Hg9Li (Pmmm)

This crystal was derived from Ag9Cu (Pmmm) by replacing Cu by Li, then replacing Ag by Hg.

Method
Structure relaxed by PBEsol in our DFT code. Relaxed separately: the hybrid HSE06 (our DFT code), r2SCAN (our DFT code) and the hybrid HISS (our DFT code).

Computing times, on virtual CPUs of a shared AMD EPYC server
Method | k-points | One run
PBEsol (our DFT code) | 10×7×2 | 50 s on 1 CPU
r2SCAN (our DFT code) | 10×7×2 | 48 s on 1 CPU
HSE06 (our DFT code) | 10×7×2 | 48 s on 8 CPUs
HISS (our DFT code) | 10×7×2 | 59 s on 8 CPUs
One run is the wall time to compute the 10-atom cell from scratch, at fixed geometry with those k-points, plus any analysis of its bands, orbitals and charges, which differs between methods.

The cell's proportions changed by 53% as it relaxed. PBEsol: This metal's phonons change too much with the k-mesh or smearing to give. HSE06 tends to make a metal's bands too wide and its moments too large, so a GGA is often nearer to measurement. HISS tends to make a metal's bands too wide and its moments too large, so a GGA is often nearer to measurement. HISS is a doubly range-separated hybrid on PBE, with exact exchange only at middle range. The density of states is a broadened average over interpolated bands, and can be 20% or more from the value at the Fermi level itself.

Structure
{"space_group": "Pmmm (No. 47)", "abc_angstrom": [3.534, 3.852, 16.522], "angles": [90, 90, 90], "sites": [["Li", "1a", 0, 0, 0], ["Hg", "1h", 0.5, 0.5, 0.5], ["Hg", "2q", 0, 0, 0.1884], ["Hg", "2q", 0, 0, 0.3958], ["Hg", "2t", 0.5, 0.5, 0.0905], ["Hg", "2t", 0.5, 0.5, 0.293]]}

Properties
Formation energy (eV/atom): PBEsol gives −0.097, HSE06 gives −0.078, r2SCAN gives −0.075
Volume per atom (Å³): PBEsol gives 22.49, HSE06 gives 24.68, r2SCAN gives 24.46, HISS gives 24.03
Density of states at E_F (states/eV per atom): PBEsol gives 0.26, HSE06 gives 0.25, r2SCAN gives 0.27, HISS gives 0.24

It has no band gap in PBEsol, and the states at the Fermi level are mainly Hg p and Hg s. It has none in HSE06 or HISS either. Local-orbital PBEsol in the program SIESTA disagrees on the volume per atom, giving 20.26 Å³. OptPBE-vdW in the program VASP has no result, as it relaxes the crystal to another structure. The machine-learned potential PET-MAD-S 1.6 has no result, as it relaxes the crystal to another structure.

Stability
At 0 K, PBEsol finds a vibration that is very soft or unstable.